Relaxed structures: Ti2Cd

One point defect at a time was put into Ti2Cd: Cd vacancy; Ti vacancy; Cd interstitial. The perfect cell has 27 atoms. Its lattice was held, and the atoms relaxed.

A neutral Cd vacancy in Ti2Cd (I4/mmm), 27-atom cell, relaxed in r2SCAN (VASP):
{"group": "I4/mmm", "cell": {"a": 8.537, "c": 13.482}, "sites": [["Cd", "8h", 0.1674, 0.1674, 0.5], ["Cd", "8i", 0, 0.3199, 0], ["Ti", "4e", 0, 0, 0.3205], ["Ti", "16m", 0.1678, 0.1678, 0.1776], ["Ti", "16n", 0, 0.3329, 0.323]]}

A neutral Cd vacancy in Ti2Cd (I4/mmm), 27-atom cell, relaxed in PBE (Quantum ESPRESSO):
{"group": "I4/mmm", "cell": {"a": 8.605, "c": 13.494}, "sites": [["Cd", "8h", 0.1675, 0.1675, 0.5], ["Cd", "8i", 0, 0.3166, 0], ["Ti", "4e", 0, 0, 0.3213], ["Ti", "16m", 0.1674, 0.1674, 0.1788], ["Ti", "16n", 0, 0.3333, 0.3228]]}

A neutral Ti vacancy in Ti2Cd (I4/mmm), 27-atom cell, relaxed in r2SCAN (VASP):
{"group": "I4mm", "cell": {"a": 8.537, "c": 13.482}, "sites": [["Cd", "2a", 0, 0, 0.3292], ["Cd", "8c", 0.167, 0.167, 0.8356], ["Cd", "8d", 0, 0.3334, 0.333], ["Ti", "2a", 0, 0, 0.6587], ["Ti", "8c", 0.165, 0.165, 0.5108], ["Ti", "8c", 0.1684, 0.1684, 0.1542], ["Ti", "8d", 0, 0.3271, 0.0098], ["Ti", "8d", 0, 0.3341, 0.6569]]}

A neutral Ti vacancy in Ti2Cd (I4/mmm), 27-atom cell, relaxed in PBE (Quantum ESPRESSO):
{"group": "I4mm", "cell": {"a": 8.605, "c": 13.494}, "sites": [["Cd", "2a", 0, 0, 0.3289], ["Cd", "8c", 0.1669, 0.1669, 0.8361], ["Cd", "8d", 0, 0.3332, 0.3328], ["Ti", "2a", 0, 0, 0.6581], ["Ti", "8c", 0.1649, 0.1649, 0.5113], ["Ti", "8c", 0.1688, 0.1688, 0.1535], ["Ti", "8d", 0, 0.3284, 0.0103], ["Ti", "8d", 0, 0.334, 0.6565]]}
